Relaxed structures: SnGeBi2Se5

Films of SnGeBi2Se5 with (010) faces were cut to different thicknesses. Each has the bulk's composition, and bare surfaces. Indices refer to the conventional cell of the ordered crystal (Cm). The in-plane lattice was held at the bulk's, and all atoms relaxed.

The (010) surface of SnGeBi2Se5 (Cm), 5.8 Å film, relaxed in HSE06:
18
Lattice="9.4305 0.0139 0 -0.0957 9.6012 0 0 0 15.9111" pbc="T T F"
Se 2.76 8.793 6.424
Sn -0.012 9.412 6.42
Se 0.996 3.1 6.537
Bi 3.768 1.728 6.636
Se 8.354 6.815 6.614
Se 6.498 0.938 6.659
Bi 5.517 7.704 6.748
Se 4.528 4.967 6.842
Ge 1.996 5.56 6.768
Se 9.291 0.174 9.069
Ge 6.759 0.766 9.143
Bi 0.849 2.897 9.163
Se 3.687 2.007 9.297
Se 1.735 5.731 9.252
Bi 8.435 6.536 9.275
Se 5.663 7.908 9.374
Se 7.523 3.999 9.487
Sn 4.751 4.619 9.491

The (010) surface of SnGeBi2Se5 (Cm), 5.8 Å film, relaxed in PBEsol:
18
Lattice="9.279 0.036 0 -0.0719 9.2379 0 0 0 15.9111" pbc="T T F"
Se 2.712 8.32 6.342
Sn -0.012 9.121 6.493
Se 6.469 1.018 6.588
Se 0.916 2.955 6.573
Se 8.292 6.461 6.603
Bi 3.659 1.704 6.65
Se 4.48 4.72 6.75
Bi 5.48 7.449 6.694
Ge 1.969 5.499 6.826
Ge 6.644 0.899 9.085
Se 9.156 0.119 9.161
Bi 0.877 2.812 9.217
Se 3.689 1.824 9.308
Se 1.794 5.619 9.323
Bi 8.263 6.341 9.261
Se 5.52 7.592 9.338
Sn 4.663 4.52 9.419
Se 7.387 3.719 9.569

The (010) surface of SnGeBi2Se5 (Cm), 5.8 Å film, relaxed in r2SCAN:
18
Lattice="9.3923 -0.0236 0 -0.1335 9.613 0 0 0 15.9111" pbc="T T F"
Se 2.693 8.785 6.423
Sn -0.048 9.417 6.389
Se 0.961 3.106 6.536
Bi 3.746 1.716 6.632
Se 8.282 6.781 6.603
Se 6.48 0.945 6.684
Ge 1.981 5.551 6.746
Bi 5.465 7.691 6.739
Se 4.51 4.948 6.858
Se 9.273 0.13 9.053
Ge 6.744 0.732 9.165
Bi 0.836 2.896 9.172
Se 1.717 5.763 9.227
Se 3.652 1.987 9.308
Bi 8.376 6.51 9.279
Se 5.59 7.901 9.375
Se 7.456 3.966 9.488
Sn 4.715 4.598 9.522

The (010) surface of SnGeBi2Se5 (Cm), 8.7 Å film, relaxed in HSE06:
27
Lattice="9.4305 0.0139 0 -0.0957 9.6012 0 0 0 18.8221" pbc="T T F"
Se 8.338 6.935 6.53
Se 2.643 8.801 6.525
Bi 3.662 1.697 6.628
Se 1.122 3.053 6.551
Se 4.471 4.967 6.589
Bi 5.715 7.773 6.582
Sn -0.018 9.486 6.572
Se 6.434 0.847 6.715
Ge 2.07 5.429 6.706
Se 9.22 0.153 9.411
Ge 6.656 0.762 9.411
Se 3.739 2.116 9.411
Bi 0.807 2.955 9.411
Se 7.534 3.926 9.411
Sn 4.816 4.746 9.411
Se 1.799 5.716 9.411
Bi 8.43 6.489 9.411
Se 5.627 7.835 9.411
Se 6.434 0.847 12.108
Ge 2.07 5.429 12.116
Bi 3.662 1.697 12.194
Se 4.471 4.967 12.233
Bi 5.715 7.773 12.24
Se 1.122 3.053 12.271
Se 8.338 6.935 12.292
Se 2.643 8.801 12.297
Sn -0.018 9.486 12.251

The (010) surface of SnGeBi2Se5 (Cm), 8.7 Å film, relaxed in PBEsol:
27
Lattice="9.279 0.036 0 -0.0719 9.2379 0 0 0 18.8221" pbc="T T F"
Se 2.671 8.385 6.443
Bi 3.684 1.694 6.554
Se 1.041 2.978 6.562
Se 4.436 4.781 6.644
Se 8.283 6.591 6.554
Bi 5.596 7.435 6.56
Sn 0.018 9.129 6.596
Se 6.394 0.95 6.777
Ge 1.972 5.347 6.765
Se 9.091 0.111 9.411
Ge 6.52 0.867 9.411
Se 3.693 1.895 9.411
Bi 0.861 2.83 9.411
Se 7.331 3.636 9.411
Sn 4.724 4.557 9.411
Se 1.816 5.645 9.411
Bi 8.228 6.275 9.411
Se 5.471 7.539 9.411
Se 6.394 0.95 12.046
Ge 1.972 5.347 12.057
Se 4.436 4.781 12.178
Sn 0.018 9.129 12.226
Bi 3.684 1.694 12.268
Se 1.041 2.978 12.26
Se 8.283 6.591 12.268
Bi 5.596 7.435 12.262
Se 2.671 8.385 12.38

The (010) surface of SnGeBi2Se5 (Cm), 8.7 Å film, relaxed in r2SCAN:
27
Lattice="9.3923 -0.0236 0 -0.1335 9.613 0 0 0 18.8221" pbc="T T F"
Se 8.274 6.905 6.52
Bi 5.594 7.682 6.547
Bi 3.721 1.659 6.573
Se 1.108 3.122 6.553
Se 4.484 4.992 6.627
Se 2.601 8.783 6.596
Sn -0.06 9.477 6.574
Se 6.399 0.864 6.746
Ge 2.014 5.445 6.724
Se 9.167 0.13 9.411
Ge 6.581 0.698 9.411
Se 3.723 2.092 9.411
Bi 0.829 2.957 9.411
Se 7.452 3.898 9.411
Sn 4.81 4.707 9.411
Se 1.777 5.762 9.411
Bi 8.351 6.469 9.411
Se 5.536 7.791 9.411
Se 6.399 0.864 12.076
Ge 2.014 5.445 12.098
Bi 3.721 1.659 12.249
Se 4.484 4.992 12.195
Se 2.601 8.783 12.226
Sn -0.06 9.477 12.248
Se 1.108 3.122 12.269
Se 8.274 6.905 12.302
Bi 5.594 7.682 12.275

The (010) surface of SnGeBi2Se5 (Cm), 11.6 Å film, relaxed in HSE06:
36
Lattice="9.4305 0.0139 0 -0.0957 9.6012 0 0 0 21.7332" pbc="T T F"
Sn -0.022 9.413 6.248
Se 2.753 8.795 6.307
Se 1.024 3.091 6.39
Se 8.344 6.839 6.43
Se 6.493 0.923 6.488
Bi 3.76 1.718 6.509
Se 4.505 4.974 6.607
Ge 1.985 5.537 6.614
Bi 5.531 7.7 6.594
Se 9.286 0.165 8.916
Ge 6.765 0.787 8.988
Bi 0.822 2.904 9.044
Se 1.748 5.715 9.126
Bi 8.45 6.5 9.121
Se 3.697 2.049 9.192
Se 7.512 3.968 9.164
Se 5.679 7.916 9.245
Sn 4.766 4.659 9.283
Sn 0.003 9.453 12.45
Se 1.011 3.108 12.488
Se 8.364 6.857 12.541
Se 6.511 0.921 12.607
Bi 3.783 1.692 12.612
Se 2.749 8.762 12.569
Ge 2.002 5.58 12.745
Bi 5.489 7.711 12.689
Se 4.523 4.959 12.817
Se 9.268 0.181 15.126
Ge 6.748 0.743 15.12
Bi 0.864 2.893 15.139
Se 1.73 5.717 15.246
Bi 8.427 6.525 15.224
Se 3.676 2.032 15.303
Se 5.692 7.899 15.343
Se 7.516 4.002 15.427
Sn 4.741 4.619 15.485

The (010) surface of SnGeBi2Se5 (Cm), 11.6 Å film, relaxed in PBEsol:
36
Lattice="9.279 0.036 0 -0.0719 9.2379 0 0 0 21.7332" pbc="T T F"
Se 2.705 8.355 6.336
Se 0.964 2.962 6.528
Se 8.283 6.502 6.502
Sn -0.02 9.119 6.468
Se 6.462 0.989 6.565
Bi 3.671 1.709 6.628
Se 4.434 4.737 6.621
Bi 5.5 7.445 6.635
Ge 1.965 5.451 6.818
Ge 6.63 0.905 9.114
Se 9.137 0.101 9.178
Bi 0.861 2.813 9.224
Bi 8.282 6.301 9.216
Se 3.695 1.865 9.334
Se 5.53 7.6 9.324
Se 7.368 3.687 9.376
Sn 4.681 4.554 9.351
Se 1.807 5.595 9.372
Se 6.482 0.994 12.361
Se 0.926 2.963 12.409
Se 8.298 6.502 12.399
Se 2.693 8.288 12.357
Sn 0.006 9.155 12.382
Bi 3.679 1.664 12.517
Bi 5.465 7.45 12.509
Se 4.462 4.702 12.555
Ge 1.955 5.506 12.62
Ge 6.641 0.85 14.915
Se 9.109 0.136 15.112
Bi 0.897 2.808 15.098
Bi 8.275 6.345 15.105
Se 3.68 1.865 15.232
Se 1.787 5.59 15.168
Se 5.567 7.599 15.205
Sn 4.655 4.518 15.265
Se 7.381 3.754 15.397

The (010) surface of SnGeBi2Se5 (Cm), 11.6 Å film, relaxed in r2SCAN:
36
Lattice="9.3923 -0.0236 0 -0.1335 9.613 0 0 0 21.7332" pbc="T T F"
Sn -0.06 9.415 6.234
Se 2.683 8.783 6.337
Se 0.991 3.098 6.408
Se 8.269 6.799 6.431
Se 6.474 0.931 6.521
Bi 3.738 1.702 6.523
Se 4.485 4.956 6.629
Ge 1.967 5.534 6.62
Bi 5.487 7.682 6.596
Se 9.266 0.119 8.916
Ge 6.748 0.757 9.02
Bi 0.809 2.9 9.076
Se 1.731 5.746 9.137
Bi 8.392 6.47 9.15
Se 3.669 2.034 9.228
Se 7.445 3.932 9.233
Sn 4.733 4.649 9.323
Se 5.603 7.917 9.261
Sn -0.03 9.468 12.41
Se 0.973 3.123 12.472
Se 8.298 6.828 12.505
Se 2.682 8.751 12.501
Se 6.494 0.927 12.597
Bi 3.762 1.675 12.583
Ge 1.985 5.576 12.713
Bi 5.438 7.695 12.657
Se 4.503 4.937 12.817
Se 9.248 0.137 15.104
Ge 6.73 0.715 15.113
Bi 0.858 2.887 15.137
Se 1.711 5.75 15.212
Bi 8.367 6.497 15.21
Se 3.64 2.004 15.302
Se 5.62 7.892 15.325
Se 7.446 3.965 15.397
Sn 4.703 4.596 15.499
